Relaxed structures: Y2AgZn4Al3

One point defect at a time was put into Y2AgZn4Al3: Al vacancy (4-fold site); Zn vacancy (site 2 of 3); Zn vacancy (site 3 of 3). The perfect cell has 30 atoms. Its lattice was held, and the atoms relaxed.

Y2AgZn4Al3 (P-4m2), relaxed in r2SCAN:
{"group": "P-4m2", "cell": {"a": 4.159, "c": 10.736}, "sites": [["Ag", "1a", 0, 0, 0], ["Al", "1b", 0.5, 0.5, 0], ["Al", "2g", 0, 0.5, 0.3655], ["Y", "2g", 0, 0.5, 0.7449], ["Zn", "1c", 0.5, 0.5, 0.5], ["Zn", "1d", 0, 0, 0.5], ["Zn", "2g", 0, 0.5, 0.1413]]}

Y2AgZn4Al3 (P-4m2), relaxed in PBEsol:
{"group": "P-4m2", "cell": {"a": 4.119, "c": 10.708}, "sites": [["Ag", "1a", 0, 0, 0], ["Al", "1b", 0.5, 0.5, 0], ["Al", "2g", 0, 0.5, 0.3649], ["Y", "2g", 0, 0.5, 0.7452], ["Zn", "1c", 0.5, 0.5, 0.5], ["Zn", "1d", 0, 0, 0.5], ["Zn", "2g", 0, 0.5, 0.1419]]}

Y2AgZn4Al3 (P-4m2), relaxed in r2SCAN+D3(BJ):
{"group": "P-4m2", "cell": {"a": 4.126, "c": 10.702}, "sites": [["Ag", "1a", 0, 0, 0], ["Al", "1b", 0.5, 0.5, 0], ["Al", "2g", 0, 0.5, 0.3655], ["Y", "2g", 0, 0.5, 0.7447], ["Zn", "1c", 0.5, 0.5, 0.5], ["Zn", "1d", 0, 0, 0.5], ["Zn", "2g", 0, 0.5, 0.1419]]}

A neutral Al vacancy (4-fold site) in Y2AgZn4Al3 (P-4m2), 30-atom cell, relaxed in r2SCAN:
29
Lattice="4.1586 4.1586 0 -8.3172 4.1586 0 0 0 10.7364" pbc="T T T"
Zn -6.339 4.184 1.407
Zn 1.99 4.157 1.399
Zn -2.138 4.148 1.472
Y -0.087 2.081 2.652
Y -4.175 6.206 2.691
Y -0.108 6.26 2.716
Al -2.12 4.123 3.925
Al 2.022 4.136 3.877
Al -6.344 4.208 3.86
Zn -4.254 4.172 5.293
Zn -2.169 6.265 5.286
Zn -0.066 0.144 5.398
Zn -1.972 2.047 5.406
Zn 1.856 2.074 5.409
Zn -0.044 3.973 5.399
Al -0.038 6.191 6.662
Al -4.267 6.275 6.713
Al -0.06 2.059 7.251
Y -6.228 4.079 7.905
Y -2.216 4.216 7.888
Y 2 4.157 7.927
Zn -0.039 6.167 9.12
Zn -4.282 6.297 9.169
Ag -0.079 0.265 10.49
Ag -0.108 3.938 10.533
Al -2.114 2.087 10.612
Zn 1.974 2.088 10.614
Al -2.148 6.231 10.626
Ag -4.216 4.136 10.654

A neutral Al vacancy (4-fold site) in Y2AgZn4Al3 (P-4m2), 30-atom cell, relaxed in PBEsol:
29
Lattice="4.1191 4.1191 0 -8.2382 4.1191 0 0 0 10.7084" pbc="T T T"
Zn 1.978 4.111 1.398
Zn -6.298 4.164 1.39
Zn -2.094 4.095 1.47
Y -0.088 2.062 2.641
Y -4.13 6.142 2.653
Y -0.114 6.208 2.691
Al -6.299 4.184 3.835
Al -2.089 4.073 3.915
Al 2 4.096 3.882
Zn -4.222 4.142 5.263
Zn -2.159 6.214 5.254
Zn -0.061 0.171 5.418
Zn -1.918 2.028 5.428
Zn 1.806 2.046 5.433
Zn -0.047 3.899 5.424
Al -0.037 6.131 6.623
Al -4.233 6.221 6.693
Al -0.065 2.034 7.4
Y -6.159 4.031 7.888
Y 1.975 4.114 7.903
Y -2.207 4.189 7.856
Zn -0.043 6.11 9.072
Zn -4.228 6.231 9.139
Ag -0.085 0.276 10.421
Al -2.083 2.07 10.544
Zn 1.942 2.072 10.538
Ag -0.096 3.894 10.471
Ag -4.17 4.091 10.631
Al -2.113 6.162 10.605

A neutral Zn vacancy (site 2 of 3) in Y2AgZn4Al3 (P-4m2), 30-atom cell, relaxed in r2SCAN:
{"group": "C222", "cell": {"a": 5.881, "b": 17.643, "c": 10.736}, "sites": [["Ag", "2a", 0, 0, 0], ["Ag", "4g", 0, 0.3397, 0], ["Al", "2b", 0, 0.5, 0], ["Al", "4g", 0, 0.1608, 0], ["Al", "4k", 0.25, 0.25, 0.3616], ["Al", "8l", 0.1888, 0.0663, 0.6057], ["Y", "4k", 0.25, 0.25, 0.7443], ["Y", "8l", 0.2295, 0.4141, 0.2563], ["Zn", "2c", 0, 0.5, 0.5], ["Zn", "4h", 0, 0.1743, 0.5], ["Zn", "4h", 0, 0.3376, 0.5], ["Zn", "4k", 0.25, 0.25, 0.1344], ["Zn", "8l", 0.2402, 0.0809, 0.8437]]}

A neutral Zn vacancy (site 2 of 3) in Y2AgZn4Al3 (P-4m2), 30-atom cell, relaxed in PBEsol:
{"group": "C222", "cell": {"a": 5.825, "b": 17.476, "c": 10.708}, "sites": [["Ag", "2a", 0, 0, 0], ["Ag", "4g", 0, 0.3399, 0], ["Al", "2b", 0, 0.5, 0], ["Al", "4g", 0, 0.1606, 0], ["Al", "4k", 0.25, 0.25, 0.3609], ["Al", "8l", 0.1857, 0.0656, 0.6063], ["Y", "4k", 0.25, 0.25, 0.7441], ["Y", "8l", 0.2281, 0.4141, 0.2559], ["Zn", "2c", 0, 0.5, 0.5], ["Zn", "4h", 0, 0.1747, 0.5], ["Zn", "4h", 0, 0.3382, 0.5], ["Zn", "4k", 0.25, 0.25, 0.1349], ["Zn", "8l", 0.24, 0.081, 0.8425]]}

A neutral Zn vacancy (site 3 of 3) in Y2AgZn4Al3 (P-4m2), 30-atom cell, relaxed in r2SCAN:
29
Lattice="4.1586 4.1586 0 -8.3172 4.1586 0 0 0 10.7364" pbc="T T T"
Zn -2.03 4.14 1.438
Zn -6.287 4.177 1.438
Zn 2.079 4.159 1.486
Y -4.199 2.11 2.652
Y 0 2.079 2.658
Y -4.118 6.207 2.652
Al -2.025 4.094 3.894
Al -6.292 4.223 3.894
Al 2.079 4.159 3.983
Zn -4.159 4.159 5.249
Zn -2.079 6.238 5.247
Zn 0.014 0.232 5.459
Zn -1.834 2.093 5.474
Zn 1.834 2.066 5.474
Zn -0.014 3.926 5.459
Al 0.06 6.182 6.651
Al -4.218 6.294 6.651
Y -6.183 4.094 7.874
Y -2.134 4.223 7.874
Y 2.079 4.159 7.883
Al 0 2.079 8.756
Zn -4.164 2.083 9.116
Zn -4.153 6.234 9.116
Ag -0.026 0.093 10.555
Al -2.046 2.067 10.603
Al 2.046 2.091 10.603
Ag 0.026 4.065 10.555
Ag -4.159 4.159 10.681
Al -2.079 6.238 10.667

A neutral Zn vacancy (site 3 of 3) in Y2AgZn4Al3 (P-4m2), 30-atom cell, relaxed in PBEsol:
29
Lattice="4.1191 4.1191 0 -8.2382 4.1191 0 0 0 10.7084" pbc="T T T"
Zn -6.237 4.147 1.443
Zn -2.001 4.091 1.443
Zn 2.06 4.119 1.482
Y -4.166 2.095 2.648
Y -4.072 6.143 2.648
Y 0 2.06 2.653
Al -1.996 4.043 3.89
Al -6.243 4.195 3.89
Al 2.06 4.119 3.974
Zn -4.119 4.119 5.235
Zn -2.06 6.179 5.233
Zn 0.01 0.237 5.483
Zn -1.8 2.068 5.501
Zn 1.8 2.051 5.501
Zn -0.01 3.882 5.483
Al 0.057 6.128 6.641
Al -4.176 6.229 6.641
Y -6.115 4.045 7.859
Y 2.06 4.119 7.875
Y -2.123 4.193 7.859
Al 0 2.06 8.586
Zn -4.12 2.065 9.09
Zn -4.118 6.173 9.09
Ag -0.025 0.112 10.506
Ag 0.025 4.007 10.506
Al -2 2.047 10.55
Al 2 2.072 10.55
Al -2.06 6.179 10.642
Ag -4.119 4.119 10.664

A neutral Zn vacancy (site 3 of 3) in Y2AgZn4Al3 (P-4m2), 30-atom cell, relaxed in r2SCAN+D3(BJ):
29
Lattice="4.1255 4.1255 0 -8.2511 4.1255 0 0 0 10.7016" pbc="T T T"
Zn -6.24 4.144 1.441
Zn -2.011 4.107 1.441
Zn 2.063 4.126 1.488
Y -4.165 2.093 2.648
Y -4.086 6.158 2.648
Y 0 2.063 2.653
Al -2.006 4.06 3.883
Al -6.245 4.191 3.883
Al 2.063 4.126 3.971
Zn -4.126 4.126 5.232
Zn -2.063 6.188 5.23
Zn 0.013 0.233 5.447
Zn -0.013 3.893 5.447
Zn 1.819 2.05 5.458
Zn -1.819 2.076 5.458
Al 0.058 6.134 6.628
Al -4.184 6.243 6.628
Y -6.134 4.062 7.846
Y -2.117 4.189 7.846
Y 2.063 4.126 7.856
Al 0 2.063 8.707
Zn -4.131 2.069 9.078
Zn -4.12 6.182 9.078
Ag -0.027 0.093 10.518
Ag 0.027 4.032 10.518
Al -2.027 2.052 10.567
Al 2.027 2.074 10.567
Ag -4.126 4.126 10.649
Al -2.063 6.188 10.633
